Relaxed structures: BaAg2S2

Biaxial strain was applied to BaAg2S2 in the (10-10) plane. Positive strain is tensile. The atoms and the rest of the lattice relaxed, so that the only stress is the imposed one.

BaAg2S2 (P-3m1), -3% biaxial strain in the (10-10) plane, relaxed in PBEsol (ABINIT):
{"group": "C2/m", "cell": {"a": 7.674, "b": 4.185, "c": 6.933, "beta": 90.41}, "sites": [["Ag", "4i", 0.1569, 0.5, 0.3699], ["Ba", "2a", 0, 0, 0], ["S", "4i", 0.171, 0.5, 0.7421]]}

BaAg2S2 (P-3m1), -1.5% biaxial strain in the (10-10) plane, relaxed in PBEsol (ABINIT):
{"group": "C2/m", "cell": {"a": 7.57, "b": 4.25, "c": 7.041, "beta": 90.4}, "sites": [["Ag", "4i", 0.1631, 0.5, 0.3708], ["Ba", "2a", 0, 0, 0], ["S", "4i", 0.1678, 0.5, 0.7408]]}

BaAg2S2 (P-3m1), +1.5% biaxial strain in the (10-10) plane, relaxed in PBEsol (ABINIT):
{"group": "C2/m", "cell": {"a": 7.378, "b": 4.379, "c": 7.256, "beta": 90.56}, "sites": [["Ag", "4i", 0.169, 0.5, 0.6261], ["Ba", "2a", 0, 0, 0], ["S", "4i", 0.1665, 0.5, 0.2607]]}

BaAg2S2 (P-3m1), +3% biaxial strain in the (10-10) plane, relaxed in PBEsol (ABINIT):
{"group": "C2/m", "cell": {"a": 7.286, "b": 4.444, "c": 7.363, "beta": 91.17}, "sites": [["Ag", "4i", 0.1706, 0.5, 0.6238], ["Ba", "2a", 0, 0, 0], ["S", "4i", 0.1668, 0.5, 0.2609]]}

BaAg2S2 (P-3m1), +3% biaxial strain in the (10-10) plane, other dimensions held, relaxed in PBEsol (ABINIT):
{"group": "C2/m", "cell": {"a": 7.473, "b": 4.444, "c": 7.363, "beta": 90.0}, "sites": [["Ag", "4i", 0.1705, 0.5, 0.6237], ["Ba", "2a", 0, 0, 0], ["S", "4i", 0.165, 0.5, 0.2609]]}
